Relaxed structures: TiTaRu2

In TiTaRu2, one Ti atom in 6 (site 2 of 2) was replaced by V, Nb or Hf. All runs used one cell of 24 atoms, in which the atoms and the lattice relaxed.

TiTaRu2 (Cmmm), relaxed in r2SCAN+D3(BJ):
{"group": "Cmmm", "cell": {"a": 6.255, "b": 18.489, "c": 3.081}, "sites": [["Ru", "4f", 0.25, 0.25, 0.5], ["Ru", "8q", 0.2407, 0.0834, 0.5], ["Ta", "2b", 0, 0.5, 0], ["Ta", "4i", 0, 0.3352, 0], ["Ti", "2a", 0, 0, 0], ["Ti", "4i", 0, 0.1677, 0]]}

V substituting for Ti (site 2 of 2) in TiTaRu2 (Cmmm), 1 in 6, relaxed in r2SCAN:
{"group": "Cmmm", "cell": {"a": 6.401, "b": 18.325, "c": 6.118}, "sites": [["Ru", "8m", 0.25, 0.25, 0.2501], ["Ru", "16r", 0.231, 0.083, 0.2491], ["Ta", "2b", 0, 0.5, 0], ["Ta", "2c", 0, 0.5, 0.5], ["Ta", "4i", 0, 0.3386, 0], ["Ta", "4j", 0, 0.3382, 0.5], ["Ti", "2d", 0, 0, 0.5], ["Ti", "4i", 0, 0.1687, 0], ["Ti", "4j", 0, 0.1688, 0.5], ["V", "2a", 0, 0, 0]]}

V substituting for Ti (site 2 of 2) in TiTaRu2 (Cmmm), 1 in 6, relaxed in PBEsol:
{"group": "Cmmm", "cell": {"a": 6.392, "b": 18.186, "c": 6.071}, "sites": [["Ru", "8m", 0.25, 0.25, 0.2502], ["Ru", "16r", 0.2295, 0.083, 0.249], ["Ta", "2b", 0, 0.5, 0], ["Ta", "2c", 0, 0.5, 0.5], ["Ta", "4i", 0, 0.3388, 0], ["Ta", "4j", 0, 0.3386, 0.5], ["Ti", "2d", 0, 0, 0.5], ["Ti", "4i", 0, 0.1693, 0], ["Ti", "4j", 0, 0.1694, 0.5], ["V", "2a", 0, 0, 0]]}

V substituting for Ti (site 2 of 2) in TiTaRu2 (Cmmm), 1 in 6, relaxed in r2SCAN+D3(BJ):
{"group": "Cmmm", "cell": {"a": 6.377, "b": 18.234, "c": 6.092}, "sites": [["Ru", "8m", 0.25, 0.25, 0.2502], ["Ru", "16r", 0.2301, 0.083, 0.2492], ["Ta", "2b", 0, 0.5, 0], ["Ta", "2c", 0, 0.5, 0.5], ["Ta", "4i", 0, 0.3389, 0], ["Ta", "4j", 0, 0.3385, 0.5], ["Ti", "2d", 0, 0, 0.5], ["Ti", "4i", 0, 0.169, 0], ["Ti", "4j", 0, 0.1691, 0.5], ["V", "2a", 0, 0, 0]]}

Nb substituting for Ti (site 2 of 2) in TiTaRu2 (Cmmm), 1 in 6, relaxed in r2SCAN:
{"group": "Cmmm", "cell": {"a": 6.414, "b": 18.439, "c": 6.155}, "sites": [["Nb", "2a", 0, 0, 0], ["Ru", "8m", 0.25, 0.25, 0.2503], ["Ru", "16r", 0.237, 0.0843, 0.2519], ["Ta", "2b", 0, 0.5, 0], ["Ta", "2c", 0, 0.5, 0.5], ["Ta", "4i", 0, 0.3371, 0], ["Ta", "4j", 0, 0.3364, 0.5], ["Ti", "2d", 0, 0, 0.5], ["Ti", "4i", 0, 0.1698, 0], ["Ti", "4j", 0, 0.1689, 0.5]]}

Nb substituting for Ti (site 2 of 2) in TiTaRu2 (Cmmm), 1 in 6, relaxed in PBEsol:
{"group": "Cmmm", "cell": {"a": 6.417, "b": 18.279, "c": 6.102}, "sites": [["Nb", "2a", 0, 0, 0], ["Ru", "8m", 0.25, 0.25, 0.2502], ["Ru", "16r", 0.2344, 0.0843, 0.252], ["Ta", "2b", 0, 0.5, 0], ["Ta", "2c", 0, 0.5, 0.5], ["Ta", "4i", 0, 0.3378, 0], ["Ta", "4j", 0, 0.3372, 0.5], ["Ti", "2d", 0, 0, 0.5], ["Ti", "4i", 0, 0.1705, 0], ["Ti", "4j", 0, 0.1697, 0.5]]}

Nb substituting for Ti (site 2 of 2) in TiTaRu2 (Cmmm), 1 in 6, relaxed in r2SCAN+D3(BJ):
{"group": "Cmmm", "cell": {"a": 6.393, "b": 18.339, "c": 6.128}, "sites": [["Nb", "2a", 0, 0, 0], ["Ru", "8m", 0.25, 0.25, 0.2503], ["Ru", "16r", 0.2359, 0.0843, 0.252], ["Ta", "2b", 0, 0.5, 0], ["Ta", "2c", 0, 0.5, 0.5], ["Ta", "4i", 0, 0.3375, 0], ["Ta", "4j", 0, 0.3368, 0.5], ["Ti", "2d", 0, 0, 0.5], ["Ti", "4i", 0, 0.1701, 0], ["Ti", "4j", 0, 0.1693, 0.5]]}

Hf substituting for Ti (site 2 of 2) in TiTaRu2 (Cmmm), 1 in 6, relaxed in r2SCAN:
{"group": "Cmmm", "cell": {"a": 6.26, "b": 18.746, "c": 6.242}, "sites": [["Hf", "2a", 0, 0, 0], ["Ru", "8m", 0.25, 0.25, 0.2502], ["Ru", "16r", 0.2474, 0.0848, 0.253], ["Ta", "2b", 0, 0.5, 0], ["Ta", "2c", 0, 0.5, 0.5], ["Ta", "4i", 0, 0.3337, 0], ["Ta", "4j", 0, 0.3335, 0.5], ["Ti", "2d", 0, 0, 0.5], ["Ti", "4i", 0, 0.1684, 0], ["Ti", "4j", 0, 0.1675, 0.5]]}

Hf substituting for Ti (site 2 of 2) in TiTaRu2 (Cmmm), 1 in 6, relaxed in PBEsol:
{"group": "Cmmm", "cell": {"a": 6.267, "b": 18.588, "c": 6.183}, "sites": [["Hf", "2a", 0, 0, 0], ["Ru", "8m", 0.25, 0.25, 0.2502], ["Ru", "16r", 0.245, 0.085, 0.2533], ["Ta", "2b", 0, 0.5, 0], ["Ta", "2c", 0, 0.5, 0.5], ["Ta", "4i", 0, 0.3343, 0], ["Ta", "4j", 0, 0.334, 0.5], ["Ti", "2d", 0, 0, 0.5], ["Ti", "4i", 0, 0.1688, 0], ["Ti", "4j", 0, 0.168, 0.5]]}

Hf substituting for Ti (site 2 of 2) in TiTaRu2 (Cmmm), 1 in 6, relaxed in r2SCAN+D3(BJ):
{"group": "Cmmm", "cell": {"a": 6.245, "b": 18.642, "c": 6.21}, "sites": [["Hf", "2a", 0, 0, 0], ["Ru", "8m", 0.25, 0.25, 0.2503], ["Ru", "16r", 0.2464, 0.0848, 0.253], ["Ta", "2b", 0, 0.5, 0], ["Ta", "2c", 0, 0.5, 0.5], ["Ta", "4i", 0, 0.3339, 0], ["Ta", "4j", 0, 0.3337, 0.5], ["Ti", "2d", 0, 0, 0.5], ["Ti", "4i", 0, 0.1686, 0], ["Ti", "4j", 0, 0.1677, 0.5]]}
